Relaxed structures: Se

Biaxial strain was applied to pure Se in the (0001) plane. Positive strain is tensile. The atoms and the rest of the lattice relaxed, so that the only stress is the imposed one.

Se (P3121), +1% biaxial strain in the (0001) plane, relaxed in r2SCAN+D3(BJ) (our DFT code) (doubtful):
{"group": "P3_121", "cell": {"a": 4.368, "c": 5.0}, "sites": [["Se", "3a", 0, 0.2246, "2/3"]]}

Se (P3121), +1% biaxial strain in the (0001) plane, relaxed in rVV10 (our DFT code):
{"group": "P3_121", "cell": {"a": 4.27, "c": 5.159}, "sites": [["Se", "3a", 0, 0.2382, "2/3"]]}

Se (P3121), +2% biaxial strain in the (0001) plane, relaxed in r2SCAN+D3(BJ) (our DFT code) (doubtful):
{"group": "P3_121", "cell": {"a": 4.411, "c": 4.98}, "sites": [["Se", "3a", 0, 0.2227, "2/3"]]}

Se (P3121), +2% biaxial strain in the (0001) plane, relaxed in rVV10 (our DFT code):
{"group": "P3_121", "cell": {"a": 4.312, "c": 5.131}, "sites": [["Se", "3a", 0, 0.2363, "2/3"]]}

Se (P3121), +3% biaxial strain in the (0001) plane, relaxed in rVV10 (our DFT code):
{"group": "P3_121", "cell": {"a": 4.355, "c": 5.105}, "sites": [["Se", "3a", 0, 0.2343, "2/3"]]}

Se (P3121), +3% biaxial strain in the (0001) plane, other dimensions held, relaxed in r2SCAN+D3(BJ) (our DFT code) (doubtful):
{"group": "P3_121", "cell": {"a": 4.454, "c": 5.022}, "sites": [["Se", "3a", 0, 0.219, "2/3"]]}

Se (P3121), +3% biaxial strain in the (0001) plane, other dimensions held, relaxed in rVV10 (our DFT code):
{"group": "P3_121", "cell": {"a": 4.355, "c": 5.187}, "sites": [["Se", "3a", 0, 0.2317, "2/3"]]}

Se (P3121), +3% biaxial strain in the (0001) plane, other dimensions held, relaxed in LDA (Quantum ESPRESSO) (doubtful: it relaxed to a cell whose proportions differ from the given one's by over 8%):
{"group": "P3_121", "cell": {"a": 4.057, "c": 5.125}, "sites": [["Se", "3a", 0, 0.2463, "2/3"]]}
